Relaxed structures: Ga2ScAl3N4P2

Biaxial strain was applied to Ga2ScAl3N4P2 in the (001) plane. Positive strain is tensile. Indices refer to the conventional cell of the ordered crystal (Cm). The atoms and the rest of the lattice relaxed, so that the only stress is the imposed one.

Ga2ScAl3N4P2 (Cm), relaxed in HSE06 (VASP):
{"group": "Cm", "cell": {"a": 17.69, "b": 3.46, "c": 5.619, "beta": 91.02}, "sites": [["Al", "2a", 0.1135, 0, 0.4594], ["Al", "2a", 0.2252, 0, 0.0578], ["Al", "2a", 0.2884, 0.5, 0.4756], ["Ga", "2a", 0.0565, 0.5, 0.0353], ["Ga", "2a", 0.3876, 0.5, 0.9724], ["N", "2a", 0.1158, 0, 0.1296], ["N", "2a", 0.2799, 0.5, 0.1359], ["N", "2a", 0.3842, 0.5, 0.6209], ["N", "2a", 0.4402, 0, 0.0943], ["P", "2a", 0.0547, 0.5, 0.6271], ["P", "2a", 0.2282, 0, 0.6406], ["Sc", "2a", 0.4258, 0, 0.4711]]}

Ga2ScAl3N4P2 (Cm), relaxed in N12 (VASP):
{"group": "Cm", "cell": {"a": 17.493, "b": 3.428, "c": 5.574, "beta": 91.11}, "sites": [["Al", "2a", 0.1136, 0, 0.4574], ["Al", "2a", 0.2255, 0, 0.0622], ["Al", "2a", 0.2884, 0.5, 0.4754], ["Ga", "2a", 0.0564, 0.5, 0.0336], ["Ga", "2a", 0.3876, 0.5, 0.973], ["N", "2a", 0.1162, 0, 0.1281], ["N", "2a", 0.2796, 0.5, 0.1362], ["N", "2a", 0.3846, 0.5, 0.6214], ["N", "2a", 0.4402, 0, 0.0943], ["P", "2a", 0.0543, 0.5, 0.6249], ["P", "2a", 0.2281, 0, 0.6434], ["Sc", "2a", 0.4254, 0, 0.47]]}

Ga2ScAl3N4P2 (Cm), -1% biaxial strain in the (001) plane, relaxed in HSE06 (VASP):
{"group": "Cm", "cell": {"a": 17.514, "b": 3.425, "c": 5.656, "beta": 91.11}, "sites": [["Al", "2a", 0.1131, 0, 0.4579], ["Al", "2a", 0.2254, 0, 0.0578], ["Al", "2a", 0.288, 0.5, 0.4757], ["Ga", "2a", 0.0566, 0.5, 0.0341], ["Ga", "2a", 0.3882, 0.5, 0.9705], ["N", "2a", 0.1158, 0, 0.1305], ["N", "2a", 0.2801, 0.5, 0.1376], ["N", "2a", 0.3845, 0.5, 0.6218], ["N", "2a", 0.4407, 0, 0.0935], ["P", "2a", 0.0543, 0.5, 0.6291], ["P", "2a", 0.2278, 0, 0.6434], ["Sc", "2a", 0.4256, 0, 0.4681]]}

Ga2ScAl3N4P2 (Cm), -1% biaxial strain in the (001) plane, relaxed in PBEsol (VASP):
{"group": "Cm", "cell": {"a": 17.456, "b": 3.419, "c": 5.671, "beta": 91.05}, "sites": [["Al", "2a", 0.1125, 0, 0.4569], ["Al", "2a", 0.2257, 0, 0.0583], ["Al", "2a", 0.2885, 0.5, 0.4742], ["Ga", "2a", 0.0561, 0.5, 0.0353], ["Ga", "2a", 0.3885, 0.5, 0.9703], ["N", "2a", 0.1155, 0, 0.1291], ["N", "2a", 0.2805, 0.5, 0.136], ["N", "2a", 0.3855, 0.5, 0.6229], ["N", "2a", 0.4406, 0, 0.0941], ["P", "2a", 0.0536, 0.5, 0.6317], ["P", "2a", 0.2276, 0, 0.6441], ["Sc", "2a", 0.4255, 0, 0.4672]]}

Ga2ScAl3N4P2 (Cm), -1% biaxial strain in the (001) plane, relaxed in r2SCAN (VASP):
{"group": "Cm", "cell": {"a": 17.515, "b": 3.431, "c": 5.665, "beta": 91.19}, "sites": [["Al", "2a", 0.1129, 0, 0.4577], ["Al", "2a", 0.2256, 0, 0.057], ["Al", "2a", 0.2879, 0.5, 0.4763], ["Ga", "2a", 0.0566, 0.5, 0.0327], ["Ga", "2a", 0.3882, 0.5, 0.971], ["N", "2a", 0.1161, 0, 0.1307], ["N", "2a", 0.2799, 0.5, 0.1385], ["N", "2a", 0.3843, 0.5, 0.6226], ["N", "2a", 0.4408, 0, 0.0931], ["P", "2a", 0.0544, 0.5, 0.6289], ["P", "2a", 0.2277, 0, 0.6433], ["Sc", "2a", 0.4256, 0, 0.4683]]}

Ga2ScAl3N4P2 (Cm), -1% biaxial strain in the (001) plane, relaxed in N12 (VASP):
{"group": "Cm", "cell": {"a": 17.318, "b": 3.393, "c": 5.614, "beta": 91.22}, "sites": [["Al", "2a", 0.2121, 0, 0.5245], ["Al", "2a", 0.2742, 0.5, 0.9373], ["Al", "2a", 0.3869, 0.5, 0.5434], ["Ga", "2a", 0.1116, 0, 0.0302], ["Ga", "2a", 0.4434, 0, 0.9674], ["N", "2a", 0.0593, 0.5, 0.9072], ["N", "2a", 0.1152, 0, 0.3784], ["N", "2a", 0.2201, 0, 0.8618], ["N", "2a", 0.3839, 0.5, 0.8703], ["P", "2a", 0.2724, 0.5, 0.3528], ["P", "2a", 0.4462, 0, 0.3726], ["Sc", "2a", 0.0749, 0.5, 0.534]]}

Ga2ScAl3N4P2 (Cm), +1% biaxial strain in the (001) plane, relaxed in HSE06 (VASP):
{"group": "Cm", "cell": {"a": 17.868, "b": 3.495, "c": 5.581, "beta": 90.94}, "sites": [["Al", "2a", 0.1139, 0, 0.4609], ["Al", "2a", 0.225, 0, 0.0579], ["Al", "2a", 0.2888, 0.5, 0.4756], ["Ga", "2a", 0.0564, 0.5, 0.0366], ["Ga", "2a", 0.3869, 0.5, 0.974], ["N", "2a", 0.1159, 0, 0.1287], ["N", "2a", 0.2797, 0.5, 0.1344], ["N", "2a", 0.384, 0.5, 0.6198], ["N", "2a", 0.4397, 0, 0.0951], ["P", "2a", 0.055, 0.5, 0.6251], ["P", "2a", 0.2287, 0, 0.6379], ["Sc", "2a", 0.426, 0, 0.474]]}

Ga2ScAl3N4P2 (Cm), +1% biaxial strain in the (001) plane, relaxed in PBEsol (VASP):
{"group": "Cm", "cell": {"a": 17.809, "b": 3.488, "c": 5.591, "beta": 90.89}, "sites": [["Al", "2a", 0.1134, 0, 0.4601], ["Al", "2a", 0.2253, 0, 0.0589], ["Al", "2a", 0.2893, 0.5, 0.4743], ["Ga", "2a", 0.0559, 0.5, 0.0381], ["Ga", "2a", 0.3873, 0.5, 0.9737], ["N", "2a", 0.1156, 0, 0.1272], ["N", "2a", 0.28, 0.5, 0.1326], ["N", "2a", 0.3849, 0.5, 0.6208], ["N", "2a", 0.4395, 0, 0.0956], ["P", "2a", 0.0543, 0.5, 0.6274], ["P", "2a", 0.2286, 0, 0.6384], ["Sc", "2a", 0.4259, 0, 0.473]]}

Ga2ScAl3N4P2 (Cm), +1% biaxial strain in the (001) plane, relaxed in r2SCAN (VASP):
{"group": "Cm", "cell": {"a": 17.869, "b": 3.5, "c": 5.59, "beta": 91.02}, "sites": [["Al", "2a", 0.1138, 0, 0.4605], ["Al", "2a", 0.2252, 0, 0.0573], ["Al", "2a", 0.2887, 0.5, 0.4762], ["Ga", "2a", 0.0563, 0.5, 0.035], ["Ga", "2a", 0.387, 0.5, 0.9746], ["N", "2a", 0.1161, 0, 0.1287], ["N", "2a", 0.2796, 0.5, 0.1352], ["N", "2a", 0.3838, 0.5, 0.6207], ["N", "2a", 0.4398, 0, 0.0948], ["P", "2a", 0.0551, 0.5, 0.6248], ["P", "2a", 0.2286, 0, 0.6379], ["Sc", "2a", 0.426, 0, 0.4745]]}

Ga2ScAl3N4P2 (Cm), +1% biaxial strain in the (001) plane, relaxed in N12 (VASP):
{"group": "Cm", "cell": {"a": 17.668, "b": 3.462, "c": 5.534, "beta": 91.02}, "sites": [["Al", "2a", 0.1139, 0, 0.4586], ["Al", "2a", 0.2254, 0, 0.0623], ["Al", "2a", 0.2888, 0.5, 0.4755], ["Ga", "2a", 0.0564, 0.5, 0.0348], ["Ga", "2a", 0.387, 0.5, 0.9753], ["N", "2a", 0.1162, 0, 0.1268], ["N", "2a", 0.2795, 0.5, 0.1345], ["N", "2a", 0.3843, 0.5, 0.6207], ["N", "2a", 0.4397, 0, 0.0954], ["P", "2a", 0.0547, 0.5, 0.6226], ["P", "2a", 0.2285, 0, 0.6403], ["Sc", "2a", 0.4256, 0, 0.4733]]}

Ga2ScAl3N4P2 (Cm), +2% biaxial strain in the (001) plane, relaxed in HSE06 (VASP):
{"group": "Cm", "cell": {"a": 18.044, "b": 3.529, "c": 5.542, "beta": 90.86}, "sites": [["Al", "2a", 0.1143, 0, 0.4625], ["Al", "2a", 0.2249, 0, 0.0583], ["Al", "2a", 0.2891, 0.5, 0.4756], ["Ga", "2a", 0.0566, 0.5, 0.0378], ["Ga", "2a", 0.3862, 0.5, 0.9755], ["N", "2a", 0.116, 0, 0.1279], ["N", "2a", 0.2796, 0.5, 0.1329], ["N", "2a", 0.3837, 0.5, 0.6187], ["N", "2a", 0.4391, 0, 0.0957], ["P", "2a", 0.0553, 0.5, 0.6229], ["P", "2a", 0.2291, 0, 0.6353], ["Sc", "2a", 0.4261, 0, 0.4768]]}

Ga2ScAl3N4P2 (Cm), +2% biaxial strain in the (001) plane, relaxed in PBEsol (VASP):
{"group": "Cm", "cell": {"a": 17.985, "b": 3.523, "c": 5.549, "beta": 90.81}, "sites": [["Al", "2a", 0.1139, 0, 0.4618], ["Al", "2a", 0.2252, 0, 0.0595], ["Al", "2a", 0.2897, 0.5, 0.4744], ["Ga", "2a", 0.056, 0.5, 0.0395], ["Ga", "2a", 0.3865, 0.5, 0.9752], ["N", "2a", 0.1157, 0, 0.1263], ["N", "2a", 0.2798, 0.5, 0.131], ["N", "2a", 0.3847, 0.5, 0.6195], ["N", "2a", 0.4389, 0, 0.0962], ["P", "2a", 0.0546, 0.5, 0.6251], ["P", "2a", 0.229, 0, 0.6357], ["Sc", "2a", 0.426, 0, 0.4758]]}

Ga2ScAl3N4P2 (Cm), +2% biaxial strain in the (001) plane, relaxed in r2SCAN (VASP):
{"group": "Cm", "cell": {"a": 18.046, "b": 3.535, "c": 5.551, "beta": 90.92}, "sites": [["Al", "2a", 0.1142, 0, 0.4623], ["Al", "2a", 0.225, 0, 0.0577], ["Al", "2a", 0.289, 0.5, 0.476], ["Ga", "2a", 0.0564, 0.5, 0.0364], ["Ga", "2a", 0.3862, 0.5, 0.9759], ["N", "2a", 0.1163, 0, 0.1281], ["N", "2a", 0.2794, 0.5, 0.1336], ["N", "2a", 0.3835, 0.5, 0.6193], ["N", "2a", 0.4391, 0, 0.0954], ["P", "2a", 0.0555, 0.5, 0.6228], ["P", "2a", 0.2291, 0, 0.6352], ["Sc", "2a", 0.4262, 0, 0.4774]]}

Ga2ScAl3N4P2 (Cm), +2% biaxial strain in the (001) plane, relaxed in N12 (VASP):
{"group": "Cm", "cell": {"a": 17.843, "b": 3.496, "c": 5.493, "beta": 90.91}, "sites": [["Al", "2a", 0.1143, 0, 0.4603], ["Al", "2a", 0.2253, 0, 0.063], ["Al", "2a", 0.2891, 0.5, 0.4757], ["Ga", "2a", 0.0567, 0.5, 0.0363], ["Ga", "2a", 0.3863, 0.5, 0.9768], ["N", "2a", 0.1165, 0, 0.1258], ["N", "2a", 0.2793, 0.5, 0.1331], ["N", "2a", 0.3839, 0.5, 0.6193], ["N", "2a", 0.4391, 0, 0.0959], ["P", "2a", 0.0549, 0.5, 0.6202], ["P", "2a", 0.2288, 0, 0.6376], ["Sc", "2a", 0.4258, 0, 0.4761]]}

Ga2ScAl3N4P2 (Cm), +2% biaxial strain in the (001) plane, other dimensions held, relaxed in HSE06 (VASP):
{"group": "Cm", "cell": {"a": 18.044, "b": 3.529, "c": 5.619, "beta": 91.04}, "sites": [["Al", "2a", 0.1141, 0, 0.4615], ["Al", "2a", 0.2248, 0, 0.0572], ["Al", "2a", 0.2888, 0.5, 0.4758], ["Ga", "2a", 0.0565, 0.5, 0.0355], ["Ga", "2a", 0.3866, 0.5, 0.974], ["N", "2a", 0.116, 0, 0.1299], ["N", "2a", 0.2795, 0.5, 0.1351], ["N", "2a", 0.3839, 0.5, 0.6189], ["N", "2a", 0.4394, 0, 0.0963], ["P", "2a", 0.0553, 0.5, 0.624], ["P", "2a", 0.229, 0, 0.6368], ["Sc", "2a", 0.426, 0, 0.475]]}

Ga2ScAl3N4P2 (Cm), +2% biaxial strain in the (001) plane, other dimensions held, relaxed in PBEsol (VASP):
{"group": "Cm", "cell": {"a": 17.985, "b": 3.523, "c": 5.631, "beta": 90.99}, "sites": [["Al", "2a", 0.1136, 0, 0.4607], ["Al", "2a", 0.2251, 0, 0.0581], ["Al", "2a", 0.2894, 0.5, 0.4745], ["Ga", "2a", 0.056, 0.5, 0.037], ["Ga", "2a", 0.387, 0.5, 0.9736], ["N", "2a", 0.1157, 0, 0.1285], ["N", "2a", 0.2797, 0.5, 0.1333], ["N", "2a", 0.3848, 0.5, 0.6198], ["N", "2a", 0.4393, 0, 0.0969], ["P", "2a", 0.0546, 0.5, 0.6262], ["P", "2a", 0.2289, 0, 0.6373], ["Sc", "2a", 0.426, 0, 0.4741]]}

Ga2ScAl3N4P2 (Cm), +2% biaxial strain in the (001) plane, other dimensions held, relaxed in r2SCAN (VASP):
{"group": "Cm", "cell": {"a": 18.046, "b": 3.535, "c": 5.628, "beta": 91.11}, "sites": [["Al", "2a", 0.114, 0, 0.4613], ["Al", "2a", 0.2249, 0, 0.0565], ["Al", "2a", 0.2887, 0.5, 0.4763], ["Ga", "2a", 0.0564, 0.5, 0.0342], ["Ga", "2a", 0.3866, 0.5, 0.9742], ["N", "2a", 0.1163, 0, 0.1302], ["N", "2a", 0.2793, 0.5, 0.1359], ["N", "2a", 0.3837, 0.5, 0.6195], ["N", "2a", 0.4395, 0, 0.0958], ["P", "2a", 0.0554, 0.5, 0.6239], ["P", "2a", 0.2289, 0, 0.6369], ["Sc", "2a", 0.4261, 0, 0.4754]]}

Ga2ScAl3N4P2 (Cm), +2% biaxial strain in the (001) plane, other dimensions held, relaxed in N12 (VASP):
{"group": "Cm", "cell": {"a": 17.843, "b": 3.496, "c": 5.574, "beta": 91.14}, "sites": [["Al", "2a", 0.1141, 0, 0.4591], ["Al", "2a", 0.2252, 0, 0.0613], ["Al", "2a", 0.2888, 0.5, 0.4758], ["Ga", "2a", 0.0566, 0.5, 0.0337], ["Ga", "2a", 0.3867, 0.5, 0.9753], ["N", "2a", 0.1164, 0, 0.128], ["N", "2a", 0.2792, 0.5, 0.1354], ["N", "2a", 0.3841, 0.5, 0.6197], ["N", "2a", 0.4394, 0, 0.0967], ["P", "2a", 0.055, 0.5, 0.6214], ["P", "2a", 0.2287, 0, 0.639], ["Sc", "2a", 0.4257, 0, 0.4744]]}
